Hexagonal K3Na3Bi2 from first principles

The starting structure is that of Na3Bi (P6_3/mmc), with half of the Na replaced by K in one ordered arrangement.

r2SCAN: meta-GGA DFT (our DFT code), gave the structure
PBEsol: plane-wave DFT (our DFT code), relaxed for itself
PET-OMat-S: machine-learned potential, relaxed for itself
r2SCAN+D3(BJ): meta-GGA DFT (our DFT code), relaxed for itself

Computing times, on virtual CPUs of a shared Intel Xeon (Granite Rapids) server
Method | k-points | One run
r2SCAN (our DFT code) | 8×8×4 | 3 min on 1 CPU
r2SCAN (VASP) | 8×8×4 | not given
PBEsol (our DFT code) | 8×8×4 | 1.8 min on 1 CPU
r2SCAN+D3(BJ) (our DFT code) | 8×8×4 | 1.8 min on 1 CPU
HSE06+D4 (our DFT code) | 4×4×2 | 5.2 min on 1 CPU
PET-OMat-S | n/a | under 1 s on 1 CPU
One run is the wall time to compute the 8-atom cell from scratch, at fixed geometry with those k-points, plus any analysis of its bands, orbitals and charges, which differs between methods.

A machine-learned potential finds that this structure, once disturbed, distorts and gains at least 8 meV per atom. Spin-orbit coupling is left out of the properties listed below, though the crystal holds Bi.

The crystal is hexagonal (P-6m2). Its primitive cell in POSCAR format:
K3Na3Bi2
1.0
5.8388 0 0
-2.9194 5.0565 0
0 0 10.361
Na K Bi
3 3 2
Direct
0.3333 0.6667 0.6658
0 0 0
0.3333 0.6667 0.3342
0.6667 0.3333 0.1656
0 0 0.5
0.6667 0.3333 0.8344
0.6667 0.3333 0.5
0.3333 0.6667 0

Band gap (eV): r2SCAN gives 0.35, PBEsol gives 0.00, r2SCAN+D3(BJ) gives 0.40
Formation energy (eV/atom): r2SCAN gives −0.468, PBEsol gives −0.351, PET-OMat-S gives −0.334, r2SCAN+D3(BJ) gives −0.478
Volume per atom (Å³): r2SCAN gives 38.24, PBEsol gives 37.51, PET-OMat-S gives 39.61, r2SCAN+D3(BJ) gives 37.02
Harmonic-mean electron mass (m_e): r2SCAN gives 0.063

In r2SCAN the gap is nearly direct; the valence edge is mainly Bi p; the conduction edge is mainly Na s and Bi s.

At 0 K, PET-OMat-S finds almost no stiffness against one strain.